Relaxed structures: Fe3Al

Films of Fe3Al with (110) faces were cut to different thicknesses. Each has the bulk's composition, and bare surfaces. The in-plane lattice was held at the bulk's, and all atoms relaxed.

Fe3Al (Fm-3m), spin-polarized, relaxed in PBE (GPAW):
{"group": "Fm-3m", "cell": {"a": 5.757}, "sites": [["Al", "4a", 0, 0, 0], ["Fe", "4b", 0, 0, 0.5], ["Fe", "8c", 0.25, 0.25, 0.25]]}

The (110) surface of Fe3Al (Fm-3m), 4.1 Å film, spin-polarized, relaxed in PBE (GPAW):
8
Lattice="4.0712 0 0 0 5.7575 0 0 0 15.028" pbc="T T F"
Fe 0 1.3 6.421
Al 2.036 2.879 6.385
Fe 0 4.457 6.421
Fe 2.036 0 6.813
Fe 0 2.879 8.215
Al 0 0 8.643
Fe 2.036 1.579 8.607
Fe 2.036 4.179 8.607

The (110) surface of Fe3Al (Fm-3m), 6.1 Å film, spin-polarized, relaxed in PBE (GPAW):
12
Lattice="4.0712 0 0 0 5.7575 0 0 0 17.056" pbc="T T F"
Al 2.036 2.879 6.392
Fe 0 1.396 6.459
Fe 0 4.361 6.459
Fe 2.036 0 6.61
Al 0 0 8.528
Fe 2.036 1.476 8.528
Fe 0 2.879 8.528
Fe 2.036 4.282 8.528
Fe 2.036 0 10.446
Fe 0 1.396 10.597
Fe 0 4.361 10.597
Al 2.036 2.879 10.664

The (110) surface of Fe3Al (Fm-3m), 8.1 Å film, spin-polarized, relaxed in PBE (GPAW):
16
Lattice="4.0712 0 0 0 5.7575 0 0 0 19.084" pbc="T T F"
Al 2.036 2.879 6.274
Fe 2.036 0 6.49
Fe 0 1.42 6.566
Fe 0 4.338 6.566
Fe 2.036 1.443 8.421
Fe 2.036 4.315 8.421
Al 0 0 8.639
Fe 0 2.879 8.569
Al 2.036 2.879 10.445
Fe 2.036 0 10.515
Fe 0 1.436 10.663
Fe 0 4.321 10.663
Fe 2.036 1.459 12.518
Fe 2.036 4.298 12.518
Fe 0 2.879 12.594
Al 0 0 12.81
